Relaxed structures: TiAgZnIn

In TiAgZnIn, one In atom in 8 was replaced by Cd or Sn. All runs used one cell of 32 atoms, in which the atoms and the lattice relaxed.

TiAgZnIn (P4mm), relaxed in r2SCAN+D3(BJ)-ATM:
{"group": "P4mm", "cell": {"a": 2.983, "c": 7.693}, "sites": [["Ag", "1a", 0, 0, 0.5524], ["In", "1b", 0.5, 0.5, 0.2752], ["Ti", "1a", 0, 0, 0.9997], ["Zn", "1b", 0.5, 0.5, 0.775]]}

TiAgZnIn (P4mm), relaxed in HSE06:
{"group": "P4mm", "cell": {"a": 2.993, "c": 7.839}, "sites": [["Ag", "1a", 0, 0, 0.5491], ["In", "1b", 0.5, 0.5, 0.2731], ["Ti", "1a", 0, 0, 0.0029], ["Zn", "1b", 0.5, 0.5, 0.7772]]}

Cd substituting for In in TiAgZnIn (P4mm), 1 in 8, relaxed in r2SCAN:
{"group": "I4mm", "cell": {"a": 8.457, "c": 15.463}, "sites": [["Ag", "8d", 0, 0.2498, 0.7236], ["Ag", "8d", 0, 0.2501, 0.2241], ["Cd", "2a", 0, 0, 0.3622], ["In", "2a", 0, 0, 0.8618], ["In", "4b", 0, 0.5, 0.3625], ["In", "8c", 0.2475, 0.2475, 0.3624], ["Ti", "8d", 0, 0.2495, 0.9997], ["Ti", "8d", 0, 0.2506, 0.5008], ["Zn", "2a", 0, 0, 0.113], ["Zn", "2a", 0, 0, 0.6121], ["Zn", "4b", 0, 0.5, 0.1122], ["Zn", "8c", 0.2493, 0.2493, 0.1123]]}

Cd substituting for In in TiAgZnIn (P4mm), 1 in 8, relaxed in PBEsol:
{"group": "I4mm", "cell": {"a": 8.39, "c": 15.305}, "sites": [["Ag", "8d", 0, 0.2499, 0.724], ["Ag", "8d", 0, 0.25, 0.2243], ["Cd", "2a", 0, 0, 0.362], ["In", "2a", 0, 0, 0.8614], ["In", "4b", 0, 0.5, 0.3621], ["In", "8c", 0.2473, 0.2473, 0.362], ["Ti", "8d", 0, 0.2495, 0.9996], ["Ti", "8d", 0, 0.2504, 0.5007], ["Zn", "2a", 0, 0, 0.1131], ["Zn", "2a", 0, 0, 0.6126], ["Zn", "4b", 0, 0.5, 0.1125], ["Zn", "8c", 0.2494, 0.2494, 0.1126]]}

Cd substituting for In in TiAgZnIn (P4mm), 1 in 8, relaxed in r2SCAN+D3(BJ)-ATM:
{"group": "I4mm", "cell": {"a": 8.423, "c": 15.397}, "sites": [["Ag", "8d", 0, 0.2498, 0.7238], ["Ag", "8d", 0, 0.2501, 0.2242], ["Cd", "2a", 0, 0, 0.362], ["In", "2a", 0, 0, 0.8616], ["In", "4b", 0, 0.5, 0.3623], ["In", "8c", 0.2476, 0.2476, 0.3623], ["Ti", "8d", 0, 0.2496, 0.9997], ["Ti", "8d", 0, 0.2506, 0.5007], ["Zn", "2a", 0, 0, 0.113], ["Zn", "2a", 0, 0, 0.6123], ["Zn", "4b", 0, 0.5, 0.1124], ["Zn", "8c", 0.2493, 0.2493, 0.1125]]}

Cd substituting for In in TiAgZnIn (P4mm), 1 in 8, relaxed in HSE06:
{"group": "I4mm", "cell": {"a": 8.467, "c": 15.644}, "sites": [["Ag", "8d", 0, 0.2497, 0.7253], ["Ag", "8d", 0, 0.2505, 0.2258], ["Cd", "2a", 0, 0, 0.363], ["In", "2a", 0, 0, 0.8627], ["In", "4b", 0, 0.5, 0.3635], ["In", "8c", 0.2477, 0.2477, 0.3635], ["Ti", "8d", 0, 0.2496, 0.9981], ["Ti", "8d", 0, 0.251, 0.4992], ["Zn", "2a", 0, 0, 0.112], ["Zn", "2a", 0, 0, 0.611], ["Zn", "4b", 0, 0.5, 0.1112], ["Zn", "8c", 0.2493, 0.2493, 0.1113]]}

Sn substituting for In in TiAgZnIn (P4mm), 1 in 8, relaxed in r2SCAN:
{"group": "I4mm", "cell": {"a": 8.475, "c": 15.472}, "sites": [["Ag", "8d", 0, 0.2501, 0.7235], ["Ag", "8d", 0, 0.2505, 0.2233], ["In", "2a", 0, 0, 0.8633], ["In", "4b", 0, 0.5, 0.3626], ["In", "8c", 0.2479, 0.2479, 0.8625], ["Sn", "2a", 0, 0, 0.3656], ["Ti", "8d", 0, 0.25, 0.5001], ["Ti", "8d", 0, 0.2505, 0.0005], ["Zn", "2a", 0, 0, 0.1112], ["Zn", "2a", 0, 0, 0.6125], ["Zn", "4b", 0, 0.5, 0.1122], ["Zn", "8c", 0.2498, 0.2498, 0.6123]]}

Sn substituting for In in TiAgZnIn (P4mm), 1 in 8, relaxed in PBEsol:
{"group": "I4mm", "cell": {"a": 8.421, "c": 15.266}, "sites": [["Ag", "8d", 0, 0.2501, 0.7236], ["Ag", "8d", 0, 0.2503, 0.2237], ["In", "2a", 0, 0, 0.8629], ["In", "4b", 0, 0.5, 0.3621], ["In", "8c", 0.2478, 0.2478, 0.8621], ["Sn", "2a", 0, 0, 0.365], ["Ti", "8d", 0, 0.2502, 0.4999], ["Ti", "8d", 0, 0.2505, 0.0004], ["Zn", "2a", 0, 0, 0.1117], ["Zn", "2a", 0, 0, 0.6127], ["Zn", "4b", 0, 0.5, 0.1126], ["Zn", "8c", 0.2499, 0.2499, 0.6127]]}

Sn substituting for In in TiAgZnIn (P4mm), 1 in 8, relaxed in r2SCAN+D3(BJ)-ATM:
{"group": "I4mm", "cell": {"a": 8.445, "c": 15.39}, "sites": [["Ag", "8d", 0, 0.2501, 0.7236], ["Ag", "8d", 0, 0.2504, 0.2234], ["In", "2a", 0, 0, 0.8631], ["In", "4b", 0, 0.5, 0.3624], ["In", "8c", 0.2479, 0.2479, 0.8624], ["Sn", "2a", 0, 0, 0.3654], ["Ti", "8d", 0, 0.25, 0.5], ["Ti", "8d", 0, 0.2505, 0.0004], ["Zn", "2a", 0, 0, 0.1114], ["Zn", "2a", 0, 0, 0.6126], ["Zn", "4b", 0, 0.5, 0.1124], ["Zn", "8c", 0.2498, 0.2498, 0.6125]]}

Sn substituting for In in TiAgZnIn (P4mm), 1 in 8, relaxed in HSE06:
{"group": "I4mm", "cell": {"a": 8.457, "c": 15.728}, "sites": [["Ag", "8d", 0, 0.2502, 0.7253], ["Ag", "8d", 0, 0.2503, 0.2251], ["In", "2a", 0, 0, 0.8639], ["In", "4b", 0, 0.5, 0.3633], ["In", "8c", 0.248, 0.248, 0.8633], ["Sn", "2a", 0, 0, 0.3658], ["Ti", "8d", 0, 0.2498, 0.4985], ["Ti", "8d", 0, 0.2505, 0.9989], ["Zn", "2a", 0, 0, 0.1102], ["Zn", "2a", 0, 0, 0.6116], ["Zn", "4b", 0, 0.5, 0.1112], ["Zn", "8c", 0.2499, 0.2499, 0.6114]]}
